Relaxed structures: InGaAlAs3

In InGaAlAs3, every As atom was replaced by P or Sb. Each began in the structure of InGaAlAs3, and the atoms and the lattice relaxed within its symmetry.

InGaAlAs3 (P3m1), relaxed in PBE+D3 (GPAW):
{"group": "P3m1", "cell": {"a": 4.122, "c": 20.448}, "sites": [["Al", "1b", "1/3", "2/3", 0.342], ["Al", "1b", "1/3", "2/3", 0.6636], ["As", "1b", "1/3", "2/3", 0.1244], ["As", "1b", "1/3", "2/3", 0.4634], ["As", "1b", "1/3", "2/3", 0.7851], ["As", "1c", "2/3", "1/3", 0.3039], ["As", "1c", "2/3", "1/3", 0.6255], ["As", "1c", "2/3", "1/3", 0.9461], ["Ga", "1c", "2/3", "1/3", 0.5034], ["Ga", "1c", "2/3", "1/3", 0.8246], ["In", "1b", "1/3", "2/3", 0.9956], ["In", "1c", "2/3", "1/3", 0.1744]]}

InGaAlAs3 (P3m1), relaxed in r2SCAN+D3(BJ) (GPAW):
{"group": "P3m1", "cell": {"a": 4.082, "c": 20.245}, "sites": [["Al", "1b", "1/3", "2/3", 0.3422], ["Al", "1b", "1/3", "2/3", 0.6636], ["As", "1b", "1/3", "2/3", 0.1242], ["As", "1b", "1/3", "2/3", 0.4639], ["As", "1b", "1/3", "2/3", 0.7853], ["As", "1c", "2/3", "1/3", 0.3041], ["As", "1c", "2/3", "1/3", 0.6253], ["As", "1c", "2/3", "1/3", 0.9456], ["Ga", "1c", "2/3", "1/3", 0.5037], ["Ga", "1c", "2/3", "1/3", 0.8247], ["In", "1b", "1/3", "2/3", 0.9952], ["In", "1c", "2/3", "1/3", 0.1742]]}

InGaAlAs3 (P3m1), relaxed in PBE (SIESTA):
{"group": "P3m1", "cell": {"a": 4.177, "c": 20.691}, "sites": [["Al", "1b", "1/3", "2/3", 0.3425], ["Al", "1b", "1/3", "2/3", 0.6632], ["As", "1b", "1/3", "2/3", 0.1246], ["As", "1b", "1/3", "2/3", 0.4638], ["As", "1b", "1/3", "2/3", 0.7846], ["As", "1c", "2/3", "1/3", 0.3049], ["As", "1c", "2/3", "1/3", 0.6255], ["As", "1c", "2/3", "1/3", 0.9454], ["Ga", "1c", "2/3", "1/3", 0.5035], ["Ga", "1c", "2/3", "1/3", 0.8239], ["In", "1b", "1/3", "2/3", 0.9952], ["In", "1c", "2/3", "1/3", 0.1748]]}

InGaAlP3 (P3m1), relaxed in PBEsol (VASP):
{"group": "P3m1", "cell": {"a": 3.943, "c": 19.538}, "sites": [["Al", "1b", "1/3", "2/3", 0.3428], ["Al", "1b", "1/3", "2/3", 0.6636], ["Ga", "1c", "2/3", "1/3", 0.5038], ["Ga", "1c", "2/3", "1/3", 0.8241], ["In", "1b", "1/3", "2/3", 0.9948], ["In", "1c", "2/3", "1/3", 0.1744], ["P", "1b", "1/3", "2/3", 0.124], ["P", "1b", "1/3", "2/3", 0.4647], ["P", "1b", "1/3", "2/3", 0.7854], ["P", "1c", "2/3", "1/3", 0.3046], ["P", "1c", "2/3", "1/3", 0.6252], ["P", "1c", "2/3", "1/3", 0.9447]]}

InGaAlP3 (P3m1), relaxed in PBE+D3 (GPAW):
{"group": "P3m1", "cell": {"a": 3.968, "c": 19.673}, "sites": [["Al", "1b", "1/3", "2/3", 0.3423], ["Al", "1b", "1/3", "2/3", 0.6635], ["Ga", "1c", "2/3", "1/3", 0.5036], ["Ga", "1c", "2/3", "1/3", 0.8244], ["In", "1b", "1/3", "2/3", 0.9954], ["In", "1c", "2/3", "1/3", 0.1745], ["P", "1b", "1/3", "2/3", 0.1244], ["P", "1b", "1/3", "2/3", 0.4635], ["P", "1b", "1/3", "2/3", 0.7847], ["P", "1c", "2/3", "1/3", 0.3045], ["P", "1c", "2/3", "1/3", 0.6256], ["P", "1c", "2/3", "1/3", 0.9457]]}

InGaAlP3 (P3m1), relaxed in PBE (SIESTA):
{"group": "P3m1", "cell": {"a": 4.009, "c": 19.86}, "sites": [["Al", "1b", "1/3", "2/3", 0.343], ["Al", "1b", "1/3", "2/3", 0.6633], ["Ga", "1c", "2/3", "1/3", 0.5039], ["Ga", "1c", "2/3", "1/3", 0.8237], ["In", "1b", "1/3", "2/3", 0.9947], ["In", "1c", "2/3", "1/3", 0.1748], ["P", "1b", "1/3", "2/3", 0.1244], ["P", "1b", "1/3", "2/3", 0.4642], ["P", "1b", "1/3", "2/3", 0.7844], ["P", "1c", "2/3", "1/3", 0.3054], ["P", "1c", "2/3", "1/3", 0.6255], ["P", "1c", "2/3", "1/3", 0.9447]]}

InGaAlSb3 (P3m1), relaxed in PBEsol (VASP):
{"group": "P3m1", "cell": {"a": 4.42, "c": 21.861}, "sites": [["Al", "1b", "1/3", "2/3", 0.3414], ["Al", "1b", "1/3", "2/3", 0.664], ["Ga", "1c", "2/3", "1/3", 0.503], ["Ga", "1c", "2/3", "1/3", 0.8254], ["In", "1b", "1/3", "2/3", 0.9958], ["In", "1c", "2/3", "1/3", 0.1732], ["Sb", "1b", "1/3", "2/3", 0.1242], ["Sb", "1b", "1/3", "2/3", 0.4642], ["Sb", "1b", "1/3", "2/3", 0.7869], ["Sb", "1c", "2/3", "1/3", 0.3021], ["Sb", "1c", "2/3", "1/3", 0.6248], ["Sb", "1c", "2/3", "1/3", 0.947]]}

InGaAlSb3 (P3m1), relaxed in PBE+D3 (GPAW):
{"group": "P3m1", "cell": {"a": 4.442, "c": 21.983}, "sites": [["Al", "1b", "1/3", "2/3", 0.3412], ["Al", "1b", "1/3", "2/3", 0.664], ["Ga", "1c", "2/3", "1/3", 0.5029], ["Ga", "1c", "2/3", "1/3", 0.8255], ["In", "1b", "1/3", "2/3", 0.9961], ["In", "1c", "2/3", "1/3", 0.1734], ["Sb", "1b", "1/3", "2/3", 0.1243], ["Sb", "1b", "1/3", "2/3", 0.4635], ["Sb", "1b", "1/3", "2/3", 0.7865], ["Sb", "1c", "2/3", "1/3", 0.3021], ["Sb", "1c", "2/3", "1/3", 0.6251], ["Sb", "1c", "2/3", "1/3", 0.9474]]}

InGaAlSb3 (P3m1), relaxed in r2SCAN+D3(BJ) (GPAW):
{"group": "P3m1", "cell": {"a": 4.403, "c": 21.826}, "sites": [["Al", "1b", "1/3", "2/3", 0.3411], ["Al", "1b", "1/3", "2/3", 0.6642], ["Ga", "1c", "2/3", "1/3", 0.5032], ["Ga", "1c", "2/3", "1/3", 0.826], ["In", "1b", "1/3", "2/3", 0.9959], ["In", "1c", "2/3", "1/3", 0.173], ["Sb", "1b", "1/3", "2/3", 0.1242], ["Sb", "1b", "1/3", "2/3", 0.4637], ["Sb", "1b", "1/3", "2/3", 0.7868], ["Sb", "1c", "2/3", "1/3", 0.302], ["Sb", "1c", "2/3", "1/3", 0.6249], ["Sb", "1c", "2/3", "1/3", 0.9471]]}

InGaAlSb3 (P3m1), relaxed in PBE (SIESTA):
{"group": "P3m1", "cell": {"a": 4.504, "c": 22.293}, "sites": [["Al", "1b", "1/3", "2/3", 0.3414], ["Al", "1b", "1/3", "2/3", 0.6638], ["Ga", "1c", "2/3", "1/3", 0.5029], ["Ga", "1c", "2/3", "1/3", 0.8251], ["In", "1b", "1/3", "2/3", 0.9959], ["In", "1c", "2/3", "1/3", 0.1737], ["Sb", "1b", "1/3", "2/3", 0.1246], ["Sb", "1b", "1/3", "2/3", 0.4635], ["Sb", "1b", "1/3", "2/3", 0.786], ["Sb", "1c", "2/3", "1/3", 0.3029], ["Sb", "1c", "2/3", "1/3", 0.6251], ["Sb", "1c", "2/3", "1/3", 0.947]]}

InGaAlP3 (P3m1), held on the lattice of InGaAlAs3, relaxed in PBEsol (VASP):
{"group": "P3m1", "cell": {"a": 4.096, "c": 20.299}, "sites": [["Al", "1b", "1/3", "2/3", 0.3426], ["Al", "1b", "1/3", "2/3", 0.6639], ["Ga", "1c", "2/3", "1/3", 0.504], ["Ga", "1c", "2/3", "1/3", 0.825], ["In", "1b", "1/3", "2/3", 0.9942], ["In", "1c", "2/3", "1/3", 0.1731], ["P", "1b", "1/3", "2/3", 0.1243], ["P", "1b", "1/3", "2/3", 0.4642], ["P", "1b", "1/3", "2/3", 0.7855], ["P", "1c", "2/3", "1/3", 0.3041], ["P", "1c", "2/3", "1/3", 0.6253], ["P", "1c", "2/3", "1/3", 0.9457]]}

InGaAlP3 (P3m1), held on the lattice of InGaAlAs3, relaxed in PBE+D3 (GPAW):
{"group": "P3m1", "cell": {"a": 4.122, "c": 20.445}, "sites": [["Al", "1b", "1/3", "2/3", 0.3425], ["Al", "1b", "1/3", "2/3", 0.6639], ["Ga", "1c", "2/3", "1/3", 0.5037], ["Ga", "1c", "2/3", "1/3", 0.8249], ["In", "1b", "1/3", "2/3", 0.9945], ["In", "1c", "2/3", "1/3", 0.1733], ["P", "1b", "1/3", "2/3", 0.1246], ["P", "1b", "1/3", "2/3", 0.4634], ["P", "1b", "1/3", "2/3", 0.7849], ["P", "1c", "2/3", "1/3", 0.3042], ["P", "1c", "2/3", "1/3", 0.6258], ["P", "1c", "2/3", "1/3", 0.9463]]}

InGaAlP3 (P3m1), held on the lattice of InGaAlAs3, relaxed in PBE (SIESTA):
{"group": "P3m1", "cell": {"a": 4.177, "c": 20.691}, "sites": [["Al", "1b", "1/3", "2/3", 0.3429], ["Al", "1b", "1/3", "2/3", 0.6637], ["Ga", "1c", "2/3", "1/3", 0.5039], ["Ga", "1c", "2/3", "1/3", 0.8244], ["In", "1b", "1/3", "2/3", 0.9941], ["In", "1c", "2/3", "1/3", 0.1735], ["P", "1b", "1/3", "2/3", 0.1248], ["P", "1b", "1/3", "2/3", 0.4637], ["P", "1b", "1/3", "2/3", 0.7844], ["P", "1c", "2/3", "1/3", 0.305], ["P", "1c", "2/3", "1/3", 0.6257], ["P", "1c", "2/3", "1/3", 0.9457]]}
